Relaxed structures: Ni3Fe

Films of Ni3Fe with (110) faces were cut to different thicknesses. Each has the bulk's composition, and bare surfaces. Indices refer to the conventional cell of the ordered crystal (P4/mmm). On the cubic axes of the simpler crystal in which Fe and Ni aren't told apart, (110) is of the type {100}. The in-plane lattice was held at the bulk's, and all atoms relaxed.

Ni3Fe (P4/mmm), spin-polarized, relaxed in PBEsol:
{"group": "P4/mmm", "cell": {"a": 2.46, "c": 6.998}, "sites": [["Fe", "1a", 0, 0, 0], ["Ni", "1b", 0, 0, 0.5], ["Ni", "2h", 0.5, 0.5, 0.2512]]}

The (110) surface of Ni3Fe (P4/mmm), 3.5 Å film, spin-polarized, relaxed in PBEsol:
8
Lattice="6.9979 0 0 0 3.4789 0 0 0 14.7395" pbc="T T F"
Fe 0 1.739 6.481
Ni 1.738 0 6.582
Ni 5.26 0 6.582
Ni 3.499 1.739 6.564
Ni 3.499 0 8.176
Ni 1.738 1.739 8.158
Ni 5.26 1.739 8.158
Fe 0 0 8.259

The (110) surface of Ni3Fe (P4/mmm), 3.5 Å film, spin-polarized, relaxed in r2SCAN:
8
Lattice="7.0497 0 0 0 3.5058 0 0 0 14.7395" pbc="T T F"
Fe 0 1.753 6.443
Ni 1.746 0 6.583
Ni 5.303 0 6.583
Ni 3.525 1.753 6.583
Ni 3.525 0 8.156
Ni 1.746 1.753 8.157
Ni 5.303 1.753 8.157
Fe 0 0 8.296

The (110) surface of Ni3Fe (P4/mmm), 5.2 Å film, spin-polarized, relaxed in PBEsol:
12
Lattice="6.9979 0 0 0 3.4789 0 0 0 16.479" pbc="T T F"
Fe 0 1.739 6.462
Ni 1.754 0 6.574
Ni 5.244 0 6.574
Ni 3.499 1.739 6.559
Fe 0 0 8.239
Ni 3.499 0 8.239
Ni 1.736 1.739 8.239
Ni 5.262 1.739 8.239
Ni 1.754 0 9.905
Ni 5.244 0 9.905
Ni 3.499 1.739 9.92
Fe 0 1.739 10.017

The (110) surface of Ni3Fe (P4/mmm), 5.2 Å film, spin-polarized, relaxed in r2SCAN:
12
Lattice="7.0497 0 0 0 3.5058 0 0 0 16.479" pbc="T T F"
Fe 0 1.753 6.393
Ni 1.765 0 6.571
Ni 5.285 0 6.571
Ni 3.525 1.753 6.56
Fe 0 0 8.239
Ni 3.525 0 8.239
Ni 1.772 1.753 8.239
Ni 5.278 1.753 8.239
Ni 1.765 0 9.908
Ni 5.285 0 9.908
Ni 3.525 1.753 9.919
Fe 0 1.753 10.086

The (110) surface of Ni3Fe (P4/mmm), 7.0 Å film, spin-polarized, relaxed in PBEsol:
16
Lattice="6.9979 0 0 0 3.4789 0 0 0 18.2185" pbc="T T F"
Fe 0 1.739 6.468
Ni 1.766 0 6.58
Ni 5.232 0 6.58
Ni 3.499 1.739 6.554
Fe 0 0 8.225
Ni 3.499 0 8.238
Ni 1.743 1.739 8.225
Ni 5.254 1.739 8.225
Ni 1.743 0 9.993
Ni 5.254 0 9.993
Fe 0 1.739 9.993
Ni 3.499 1.739 9.98
Ni 1.766 1.739 11.638
Ni 5.232 1.739 11.638
Ni 3.499 0 11.664
Fe 0 0 11.75

The (110) surface of Ni3Fe (P4/mmm), 7.0 Å film, spin-polarized, relaxed in r2SCAN:
16
Lattice="7.0497 0 0 0 3.5058 0 0 0 18.2185" pbc="T T F"
Fe 0 1.753 6.4
Ni 1.78 0 6.564
Ni 5.27 0 6.564
Ni 3.525 1.753 6.557
Fe 0 0 8.216
Ni 3.525 0 8.226
Ni 1.774 1.753 8.215
Ni 5.275 1.753 8.215
Ni 1.774 0 10.004
Ni 5.275 0 10.004
Fe 0 1.753 10.002
Ni 3.525 1.753 9.992
Ni 3.525 0 11.662
Ni 1.78 1.753 11.655
Ni 5.27 1.753 11.655
Fe 0 0 11.818
